Relaxed structures: Sr3NbTi2O9

In Sr3NbTi2O9, one Sr atom in 6 (site 1 of 2) was replaced by Sc or La. All runs used one cell of 30 atoms, in which the atoms and the lattice relaxed.

Sc substituting for Sr (site 1 of 2) in Sr3NbTi2O9 (P4/mmm), 1 in 6, relaxed in PBE (VASP):
{"group": "I4/mmm", "cell": {"a": 5.621, "c": 23.765}, "sites": [["Nb", "4d", 0, 0.5, 0.25], ["O", "4c", 0, 0.5, 0], ["O", "8f", 0.25, 0.25, 0.25], ["O", "8g", 0, 0.5, 0.1649], ["O", "16m", 0.2455, 0.2455, 0.0797], ["Sc", "2a", 0, 0, 0], ["Sr", "2b", 0, 0, 0.5], ["Sr", "4e", 0, 0, 0.1583], ["Sr", "4e", 0, 0, 0.3397], ["Ti", "8g", 0, 0.5, 0.0803]]}

La substituting for Sr (site 1 of 2) in Sr3NbTi2O9 (P4/mmm), 1 in 6, relaxed in PBE (VASP):
{"group": "I4/mmm", "cell": {"a": 5.641, "c": 23.902}, "sites": [["La", "2a", 0, 0, 0], ["Nb", "4d", 0, 0.5, 0.25], ["O", "4c", 0, 0.5, 0], ["O", "8f", 0.25, 0.25, 0.25], ["O", "8g", 0, 0.5, 0.1652], ["O", "16m", 0.2466, 0.2466, 0.081], ["Sr", "2b", 0, 0, 0.5], ["Sr", "4e", 0, 0, 0.161], ["Sr", "4e", 0, 0, 0.3394], ["Ti", "8g", 0, 0.5, 0.082]]}
